Computed properties of Mn3FeCo12 (P4/mmm)

This crystal was built from Mn3FeNi12 (P4/mmm; itself made from MnNi3 by substitution) by replacing Ni by Co.

Method
Structure relaxed by LDA in the program VASP. Relaxed separately: the machine-learned potential PET-OMat-S.

Computing times, on virtual CPUs of a shared server
Method | k-points | One run
LDA (VASP) | 9×9×2 | 3.6 min on 16 CPUs
PET-OMat-S | n/a | under 1 s on 1 CPU
One run is the wall time to compute the 16-atom cell from scratch, at fixed geometry with those k-points, plus any analysis of its bands, orbitals and charges, which differs between methods.

The density of states is a broadened average over interpolated bands, and can be 20% or more from the value at the Fermi level itself. The formation energy's elemental references include antiferromagnetic fcc Mn. Bulk Mn3FeCo12 was computed with parallel spins. At its relaxed geometry under LDA, one antiparallel start ends about 55 meV per magnetic atom higher, and no other order was tried.

Structure
The crystal is tetragonal (P4/mmm). Its primitive cell in POSCAR format:
Mn3FeCo12
1.0
-3.3934 0 0
0 -3.3934 0
0 0 13.5689
Mn Fe Co
3 1 12
Direct
0 0 0.7492
0 0 0
0 0 0.2508
0 0 0.5
0.5 0.5 0.7506
0.5 0 0.8748
0 0.5 0.8748
0.5 0.5 0
0.5 0 0.1252
0 0.5 0.1252
0.5 0.5 0.2494
0.5 0 0.3738
0 0.5 0.3738
0.5 0.5 0.5
0.5 0 0.6262
0 0.5 0.6262

Properties
Property | LDA | PET-OMat-S
Formation energy (eV/atom) | −0.012 | 0.041
Spin moment per atom (μB) | 0.47 | n/a
Volume per atom (Å³) | 9.77 | 10.23
Bulk modulus (GPa) | n/a | 150
Density of states within 0.4 eV of E_F (states/eV per atom) | 1.58 | n/a

It has no band gap in LDA, and the states at the Fermi level are mainly Co d. The force field MEAM disagrees on the volume per atom, giving 11.21 Å³.

Stability
At 0 K, PET-OMat-S finds no imaginary vibration in a supercell of 64 atoms.